Relaxed structures: Li2AgPb

The outermost plane of Pb on both faces of a (110) film of Li2AgPb was replaced by Na, Mg or Sb. The film has 16 atoms in its cell. They relaxed, at the in-plane lattice that an earlier step gave it.

A (110) film of Li2AgPb, about 9 Å thick, relaxed in PBEsol (Quantum ESPRESSO):
16
Lattice="6.6283 0 0 0 4.6869 0 0 0 20.0315" pbc="T T F"
Pb 3.35 2.343 6.13
Li 6.529 2.343 6.588
Li 1.895 0 6.668
Ag 4.741 0 6.858
Ag 1.838 2.343 8.642
Li 4.803 2.343 8.68
Pb 0.062 0 8.86
Li 3.296 0 9.163
Li 6.61 2.343 10.868
Pb 3.376 2.343 11.172
Li 1.489 0 11.351
Ag 5.152 0 11.39
Ag 1.427 2.343 13.173
Li 3.215 0 13.443
Li 5.209 2.343 13.364
Pb 0.036 0 13.902

A (110) film of Li2AgPb, about 9 Å thick, with Na for the outermost Pb, relaxed in PBEsol (Quantum ESPRESSO):
16
Lattice="6.6283 0 0 0 4.6869 0 0 0 20.767" pbc="T T F"
Na 3.494 2.343 5.667
Li 6.567 2.343 7.067
Ag 4.672 0 7.208
Li 2.041 0 7.263
Li 4.584 2.343 8.875
Ag 1.859 2.343 8.969
Pb 0.027 0 9.202
Li 3.27 0 9.741
Li 6.584 2.343 11.026
Pb 3.341 2.343 11.565
Ag 5.173 0 11.798
Li 1.269 0 11.892
Li 5.355 2.343 13.504
Ag 1.358 2.343 13.559
Li 3.253 0 13.7
Na 0.18 0 15.1

A (110) film of Li2AgPb, about 9 Å thick, with Mg for the outermost Pb, relaxed in PBEsol (Quantum ESPRESSO):
16
Lattice="6.6283 0 0 0 4.6869 0 0 0 20.767" pbc="T T F"
Mg 3.468 2.343 6.508
Li 6.542 2.343 7.017
Li 1.925 0 7.196
Ag 4.667 0 7.169
Ag 1.864 2.343 8.905
Li 4.749 2.343 9.077
Pb 6.601 0 9.218
Li 3.325 0 9.622
Li 0.011 2.343 11.145
Pb 3.287 2.343 11.549
Li 1.435 0 11.69
Ag 5.178 0 11.862
Ag 1.353 2.343 13.598
Li 5.239 2.343 13.571
Li 3.228 0 13.75
Mg 0.154 0 14.259

A (110) film of Li2AgPb, about 9 Å thick, with Sb for the outermost Pb, relaxed in PBEsol (Quantum ESPRESSO):
16
Lattice="6.6283 0 0 0 4.6869 0 0 0 20.767" pbc="T T F"
Sb 3.35 2.343 6.819
Li 1.922 0 6.858
Li 6.481 2.343 7.028
Ag 4.741 0 7.176
Pb 0.096 0 9.124
Ag 1.809 2.343 9.183
Li 4.828 2.343 9.186
Li 3.286 0 9.455
Li 6.6 2.343 11.312
Li 1.514 0 11.581
Ag 5.124 0 11.584
Pb 3.411 2.343 11.643
Ag 1.427 2.343 13.591
Li 3.167 0 13.739
Sb 0.036 0 13.948
Li 5.236 2.343 13.909
